Relaxed structures: In2Ga3Al3N8

One point defect at a time was put into In2Ga3Al3N8: N vacancy (site 1 of 8); N vacancy (site 4 of 8); Al-on-Ga antisite (site 2 of 3). The perfect cell has 32 atoms. Its lattice was held, and the atoms relaxed.

In2Ga3Al3N8 (Cm), relaxed in r2SCAN:
{"group": "Cm", "cell": {"a": 21.746, "b": 3.232, "c": 5.648, "beta": 104.76}, "sites": [["Al", "2a", 0.3733, 0.5, 0.5399], ["Al", "2a", 0.3733, 0, 0.0351], ["Al", "2a", 0.498, 0, 0.8309], ["Ga", "2a", 0.1274, 0, 0.7985], ["Ga", "2a", 0.2531, 0, 0.5908], ["Ga", "2a", 0.2545, 0.5, 0.0831], ["In", "2a", 0.1273, 0.5, 0.2899], ["In", "2a", 0.496, 0.5, 0.3381], ["N", "2a", 0.0269, 0.5, 0.1662], ["N", "2a", 0.0315, 0, 0.7266], ["N", "2a", 0.1614, 0, 0.5189], ["N", "2a", 0.1614, 0.5, 0.9742], ["N", "2a", 0.2826, 0.5, 0.4496], ["N", "2a", 0.284, 0, 0.9473], ["N", "2a", 0.3945, 0.5, 0.2275], ["N", "2a", 0.4048, 0, 0.7334]]}

In2Ga3Al3N8 (Cm), relaxed in PBEsol:
{"group": "Cm", "cell": {"a": 21.747, "b": 3.233, "c": 5.644, "beta": 104.75}, "sites": [["Al", "2a", 0.002, 0.5, 0.1696], ["Al", "2a", 0.1265, 0.5, 0.965], ["Al", "2a", 0.1267, 0, 0.4599], ["Ga", "2a", 0.2455, 0, 0.9168], ["Ga", "2a", 0.2469, 0.5, 0.4094], ["Ga", "2a", 0.3728, 0.5, 0.2015], ["In", "2a", 0.004, 0, 0.6616], ["In", "2a", 0.3728, 0, 0.7101], ["N", "2a", 0.0952, 0.5, 0.2666], ["N", "2a", 0.1054, 0, 0.7725], ["N", "2a", 0.2161, 0.5, 0.0527], ["N", "2a", 0.2175, 0, 0.5506], ["N", "2a", 0.3386, 0, 0.0258], ["N", "2a", 0.3387, 0.5, 0.4815], ["N", "2a", 0.4683, 0.5, 0.2735], ["N", "2a", 0.4731, 0, 0.8329]]}

In2Ga3Al3N8 (Cm), relaxed in r2SCAN+D4:
{"group": "Cm", "cell": {"a": 21.679, "b": 3.223, "c": 5.632, "beta": 104.75}, "sites": [["Al", "2a", 0.3733, 0.5, 0.5398], ["Al", "2a", 0.3734, 0, 0.0349], ["Al", "2a", 0.498, 0, 0.8309], ["Ga", "2a", 0.1274, 0, 0.7987], ["Ga", "2a", 0.2531, 0, 0.5908], ["Ga", "2a", 0.2546, 0.5, 0.0832], ["In", "2a", 0.1273, 0.5, 0.2898], ["In", "2a", 0.496, 0.5, 0.3385], ["N", "2a", 0.0269, 0.5, 0.1663], ["N", "2a", 0.0316, 0, 0.7268], ["N", "2a", 0.1614, 0, 0.519], ["N", "2a", 0.1615, 0.5, 0.9742], ["N", "2a", 0.2826, 0.5, 0.4494], ["N", "2a", 0.284, 0, 0.9471], ["N", "2a", 0.3945, 0.5, 0.2273], ["N", "2a", 0.4048, 0, 0.7332]]}

A neutral N vacancy (site 1 of 8) in In2Ga3Al3N8 (Cm), 32-atom cell, relaxed in r2SCAN:
31
Lattice="0 6.4644 0 1.4375 -3.2322 -5.4617 -10.8731 -1.6161 0.0022" pbc="T T T"
N -2.103 -1.616 -5.337
N -2.102 1.616 -5.341
N -4.787 0.001 -5.189
Al -9.658 -3.231 -4.518
Al -9.645 -0.002 -4.527
Ga -1.622 0.002 -4.368
Ga -1.615 3.23 -4.379
N -7.778 -3.233 -3.953
N -7.757 0 -3.987
N 0.355 0.004 -3.945
N 0.354 3.227 -3.948
Ga -4.723 3.233 -3.349
Ga -4.641 0 -3.242
Al -7.346 -1.603 -2.923
Al -7.343 1.603 -2.923
N -2.82 3.233 -2.896
N -2.756 0 -2.841
N -5.503 -1.608 -2.485
N -5.5 1.608 -2.485
In -10.291 -1.61 -1.816
In -10.279 1.609 -1.818
In -2.361 1.636 -1.617
In -2.354 4.828 -1.618
N -8.222 -1.593 -1.182
N -8.216 1.593 -1.182
N -0.361 1.62 -0.894
N -0.348 4.844 -0.903
Ga -5.402 1.595 -0.493
Ga -5.401 4.87 -0.495
Al -8.049 3.233 -0.155
Al -8.036 -0.001 -0.098

A neutral N vacancy (site 1 of 8) in In2Ga3Al3N8 (Cm), 32-atom cell, relaxed in PBEsol:
31
Lattice="0 6.4654 0 1.4365 -3.2327 -5.4576 -10.8734 -1.6164 0.0003" pbc="T T T"
N -2.106 -1.617 -5.333
N -2.105 1.617 -5.337
N -4.789 0.001 -5.185
Al -9.658 -3.231 -4.513
Al -9.647 -0.002 -4.523
Ga -1.621 0.002 -4.364
Ga -1.612 3.231 -4.374
N -7.778 -3.233 -3.952
N -7.76 0 -3.986
N 0.35 0.004 -3.942
N 0.35 3.228 -3.945
Ga -4.719 3.233 -3.35
Ga -4.642 -0.001 -3.239
Al -7.349 -1.603 -2.924
Al -7.346 1.603 -2.925
N -2.818 3.233 -2.891
N -2.757 0 -2.836
N -5.501 -1.608 -2.484
N -5.499 1.608 -2.484
In -10.29 -1.61 -1.818
In -10.278 1.608 -1.819
In -2.359 1.636 -1.615
In -2.352 4.83 -1.616
N -8.223 -1.593 -1.184
N -8.217 1.593 -1.184
N -0.361 1.62 -0.898
N -0.348 4.844 -0.908
Ga -5.402 1.601 -0.495
Ga -5.402 4.866 -0.496
Al -8.056 3.234 -0.156
Al -8.035 -0.001 -0.099

A neutral N vacancy (site 1 of 8) in In2Ga3Al3N8 (Cm), 32-atom cell, relaxed in r2SCAN+D4:
31
Lattice="0 6.4453 0 1.433 -3.2227 -5.4468 -10.8397 -1.6113 0.0022" pbc="T T T"
N -2.098 -1.612 -5.323
N -2.098 1.612 -5.327
N -4.772 0.001 -5.174
Al -9.627 -3.221 -4.506
Al -9.616 -0.002 -4.515
Ga -1.618 0.002 -4.358
Ga -1.609 3.221 -4.368
N -7.734 0 -3.976
N -7.753 -3.223 -3.942
N 0.353 0.004 -3.935
N 0.352 3.218 -3.937
Ga -4.71 3.223 -3.341
Ga -4.627 0 -3.233
Al -7.324 -1.599 -2.915
Al -7.32 1.599 -2.916
N -2.813 3.223 -2.891
N -2.747 0 -2.834
N -5.485 -1.603 -2.478
N -5.482 1.604 -2.477
In -10.258 -1.605 -1.812
In -10.245 1.604 -1.813
In -2.356 1.632 -1.613
In -2.348 4.813 -1.614
N -8.195 -1.588 -1.178
N -8.188 1.587 -1.178
N -0.36 1.615 -0.893
N -0.348 4.829 -0.902
Ga -5.39 1.585 -0.489
Ga -5.39 4.861 -0.491
Al -8.024 3.224 -0.154
Al -8.002 -0.001 -0.094

A neutral N vacancy (site 4 of 8) in In2Ga3Al3N8 (Cm), 32-atom cell, spin-polarized, relaxed in r2SCAN:
31
Lattice="0 6.4644 0 1.4375 -3.2322 -5.4617 -10.8731 -1.6161 0.0022" pbc="T T T"
N -2.097 -1.61 -5.322
N -2.117 1.609 -5.34
N -4.749 -3.23 -5.203
N -4.804 -0.001 -5.178
Al 1.132 -1.619 -4.466
Al -9.668 0 -4.537
Ga -1.646 0.013 -4.36
Ga -1.66 3.22 -4.367
N -7.769 0.002 -4.014
N 0.311 0.027 -3.952
N 0.301 3.202 -3.957
Ga -4.664 3.229 -3.25
Ga -4.649 0.004 -3.234
Al -7.351 -1.587 -2.941
Al -7.353 1.588 -2.937
N -2.771 0.01 -2.823
N -2.781 3.223 -2.828
N -5.509 -1.619 -2.479
N -5.511 1.62 -2.473
In -10.281 -1.62 -1.829
In -10.284 1.619 -1.834
In -2.314 1.62 -1.572
In -2.343 4.845 -1.592
N -8.23 -1.615 -1.232
N -8.234 1.617 -1.233
N -0.345 4.847 -0.905
N -0.303 1.616 -0.847
Ga -5.386 1.631 -0.468
Ga -5.399 4.834 -0.476
Al -7.975 0.003 -0.242
Al -8.055 3.231 -0.185

A neutral N vacancy (site 4 of 8) in In2Ga3Al3N8 (Cm), 32-atom cell, spin-polarized, relaxed in PBEsol:
31
Lattice="0 6.4654 0 1.4365 -3.2327 -5.4576 -10.8734 -1.6164 0.0003" pbc="T T T"
N -2.1 -1.612 -5.318
N -2.115 1.613 -5.33
N -4.774 -3.231 -5.19
N -4.805 -0.001 -5.173
Al 1.162 -1.617 -4.487
Al -9.655 0 -4.532
Ga -1.636 0.009 -4.357
Ga -1.647 3.225 -4.362
N -7.764 0.001 -4.013
N 0.327 0.018 -3.952
N 0.32 3.213 -3.956
Ga -4.65 0.002 -3.229
Ga -4.662 3.231 -3.239
Al -7.351 -1.587 -2.941
Al -7.35 1.587 -2.938
N -2.768 0.006 -2.822
N -2.777 3.228 -2.826
N -5.507 -1.619 -2.471
N -5.507 1.618 -2.465
In -10.288 -1.62 -1.834
In -10.289 1.619 -1.838
In -2.326 1.619 -1.576
In -2.343 4.847 -1.587
N -8.242 -1.62 -1.236
N -8.245 1.621 -1.238
N -0.315 1.616 -0.871
N -0.345 4.848 -0.909
Ga -5.393 1.627 -0.463
Ga -5.403 4.838 -0.469
Al -8.009 0.001 -0.238
Al -8.061 3.232 -0.186

A neutral N vacancy (site 4 of 8) in In2Ga3Al3N8 (Cm), 32-atom cell, spin-polarized, relaxed in r2SCAN+D4:
31
Lattice="0 6.4453 0 1.433 -3.2227 -5.4468 -10.8397 -1.6113 0.0022" pbc="T T T"
N -2.092 -1.605 -5.309
N -2.112 1.604 -5.327
N -4.735 -3.221 -5.188
N -4.79 -0.001 -5.163
Al 1.133 -1.615 -4.452
Al -9.638 -0.001 -4.525
Ga -1.655 3.21 -4.357
Ga -1.641 0.012 -4.349
N -7.746 0.002 -4.002
N 0.31 0.026 -3.943
N 0.299 3.192 -3.948
Ga -4.636 0.005 -3.225
Ga -4.649 3.219 -3.241
Al -7.328 -1.585 -2.935
Al -7.331 1.586 -2.93
N -2.762 0.011 -2.815
N -2.77 3.212 -2.82
N -5.491 -1.615 -2.472
N -5.495 1.616 -2.466
In -10.248 -1.616 -1.826
In -10.251 1.614 -1.832
In -2.303 1.615 -1.566
In -2.336 4.831 -1.588
N -8.203 -1.611 -1.228
N -8.208 1.613 -1.229
N -0.344 4.832 -0.904
N -0.297 1.611 -0.843
Ga -5.371 1.626 -0.468
Ga -5.385 4.82 -0.475
Al -7.954 0.004 -0.237
Al -8.032 3.222 -0.183

A neutral Al-on-Ga antisite (site 2 of 3) in In2Ga3Al3N8 (Cm), 32-atom cell, relaxed in r2SCAN:
32
Lattice="0 6.4644 0 1.4375 -3.2322 -5.4617 -10.8731 -1.6161 0.0022" pbc="T T T"
N -2.109 -1.616 -5.322
N -2.109 1.616 -5.322
N -4.813 0 -5.171
N -4.81 -3.233 -5.13
Al -9.64 -3.233 -4.537
Al -9.638 0 -4.535
Ga -1.623 0 -4.361
Ga -1.636 3.232 -4.355
N -7.75 -3.233 -4.005
N -7.744 0.001 -4.002
N 0.359 0 -3.966
N 0.352 3.232 -3.965
Ga -4.655 0 -3.224
Al -4.659 3.233 -3.226
Al -7.333 -1.619 -2.947
Al -7.33 1.619 -2.947
N -2.761 -0.001 -2.832
N -2.819 3.233 -2.849
N -5.481 -1.65 -2.47
N -5.479 1.65 -2.47
In -10.3 -1.615 -1.842
In -10.292 1.615 -1.842
In -2.359 1.625 -1.592
In -2.355 4.839 -1.59
N -8.247 -1.614 -1.24
N -8.242 1.614 -1.239
N -0.352 1.619 -0.91
N -0.347 4.846 -0.909
Ga -5.416 1.615 -0.452
Ga -5.416 4.849 -0.453
Al -8.057 -0.001 -0.184
Al -8.064 3.233 -0.189

A neutral Al-on-Ga antisite (site 2 of 3) in In2Ga3Al3N8 (Cm), 32-atom cell, relaxed in PBEsol:
32
Lattice="0 6.4654 0 1.4365 -3.2327 -5.4576 -10.8734 -1.6164 0.0003" pbc="T T T"
N -2.109 -1.617 -5.319
N -2.108 1.617 -5.32
N -4.813 0 -5.169
N -4.809 -3.233 -5.13
Al -9.641 -3.233 -4.533
Al -9.639 0 -4.531
Ga -1.621 0 -4.359
Ga -1.633 3.233 -4.353
N -7.751 -3.233 -4.003
N -7.746 0.001 -4
N 0.355 0 -3.963
N 0.349 3.232 -3.962
Ga -4.656 0 -3.221
Al -4.66 3.233 -3.223
Al -7.335 -1.619 -2.947
Al -7.333 1.618 -2.947
N -2.762 -0.001 -2.828
N -2.815 3.234 -2.846
N -5.481 -1.648 -2.467
N -5.479 1.648 -2.466
In -10.3 -1.615 -1.844
In -10.291 1.615 -1.844
In -2.357 1.625 -1.591
In -2.353 4.84 -1.59
N -8.25 -1.615 -1.241
N -8.245 1.614 -1.24
N -0.352 1.619 -0.915
N -0.347 4.846 -0.914
Ga -5.416 1.615 -0.453
Ga -5.415 4.85 -0.454
Al -8.062 -0.001 -0.185
Al -8.069 3.233 -0.189

A neutral Al-on-Ga antisite (site 2 of 3) in In2Ga3Al3N8 (Cm), 32-atom cell, relaxed in r2SCAN+D4:
32
Lattice="0 6.4453 0 1.433 -3.2227 -5.4468 -10.8397 -1.6113 0.0022" pbc="T T T"
N -2.104 -1.612 -5.307
N -2.103 1.612 -5.308
N -4.798 0 -5.157
N -4.796 -3.223 -5.116
Al -9.611 -3.223 -4.524
Al -9.608 0 -4.523
Ga -1.618 0 -4.35
Ga -1.631 3.223 -4.344
N -7.727 -3.223 -3.993
N -7.72 0.001 -3.99
N 0.357 0 -3.957
N 0.35 3.222 -3.955
Ga -4.641 -0.001 -3.215
Al -4.645 3.223 -3.217
Al -7.31 -1.614 -2.939
Al -7.307 1.614 -2.939
N -2.752 -0.001 -2.824
N -2.81 3.224 -2.842
N -5.464 -1.645 -2.462
N -5.462 1.645 -2.462
In -10.268 -1.61 -1.839
In -10.259 1.61 -1.839
In -2.351 1.621 -1.587
In -2.347 4.825 -1.586
N -8.22 -1.609 -1.236
N -8.215 1.609 -1.235
N -0.35 1.614 -0.908
N -0.345 4.831 -0.907
Ga -5.401 1.61 -0.451
Ga -5.4 4.835 -0.452
Al -8.034 -0.001 -0.182
Al -8.04 3.223 -0.187
